Crystal record: Hf3Ru2Au (P4/mmm)

This crystal was modelled from Hf3Ru2Ni (P4/mmm) by replacing Ni by Cu, then replacing Cu by Au.

Method
The geometry is from r2SCAN (500 eV cutoff) under symmetry constraints. Values from the hybrid HSE06, PBEsol and the machine-learned potential MACE-MPA-0 follow a separate relaxation.

Computing times, on virtual CPUs of a shared Intel Xeon server
Method | k-points | One run
r2SCAN | 11×11×4 | 2.8 min on 1 CPU
PBEsol | 11×11×4 | 2.1 min on 1 CPU
r2SCAN+rVV10 | 11×11×4 | 98 s on 1 CPU
HSE06 | 9×9×3 | 94 s on 4 CPUs
MACE-MPA-0 | n/a | under 1 s on 1 CPU
PBEsol+DMFT (w2dynamics) | 12×12×4 | not given
One run is the wall time to compute the 6-atom cell from scratch, at fixed geometry with those k-points, plus any analysis of its bands, orbitals and charges, which differs between methods. DMFT's k-points and times are for primitive cells, which can have fewer atoms, and one run covers its bands and all the iterations of its loop.

HSE06 tends to make a metal's bands too wide and its moments too large, so a GGA is often nearer to measurement. The density of states is a broadened average over interpolated bands, and can be 20% or more from the value at the Fermi level itself.

Structure
data_Hf3Ru2Au
_symmetry_space_group_name_H-M 'P4/mmm'
_symmetry_Int_Tables_number 123
_cell_length_a 3.223
_cell_length_b 3.223
_cell_length_c 10.252
_cell_angle_alpha 90
_cell_angle_beta 90
_cell_angle_gamma 90
loop_
_atom_site_label
_atom_site_fract_x
_atom_site_fract_y
_atom_site_fract_z
Au1 0.5 0.5 0.5
Ru1 0.5 0.5 0.1601
Hf1 0 0 0
Hf2 0 0 0.3176

Stability
At 0 K, r2SCAN finds no imaginary vibration at the zone centre.

Properties
Property | r2SCAN | HSE06 | PBEsol | MACE-MPA-0
Formation energy (eV/atom) | −0.706 | −0.780 | −0.644 | −0.662
Volume per atom (Å³) | 17.75 | 17.82 | 17.39 | 18.05
Bulk modulus (GPa) | n/a | 184 | 189 | 159
Density of states at E_F (states/eV per atom) | 0.44 | 0.39 | 0.52 | n/a
Shear modulus (GPa) | n/a | n/a | 71 | 52
Debye temperature from elasticity (K) | n/a | n/a | 281 | 243
Highest phonon at Γ (cm⁻¹) | 199 | 210 | 198 | 169

It has no band gap in r2SCAN. It has none in HSE06 either. Dynamical mean-field theory (PBEsol+DMFT in w2dynamics; U = 4.7 eV and J = 0.62 eV on Ru d) describes the paramagnet at 600 K. Such results depend on U and J. The paramagnet is a Fermi liquid. It has a mass enhancement of 1.0 and no large unscreened d moment.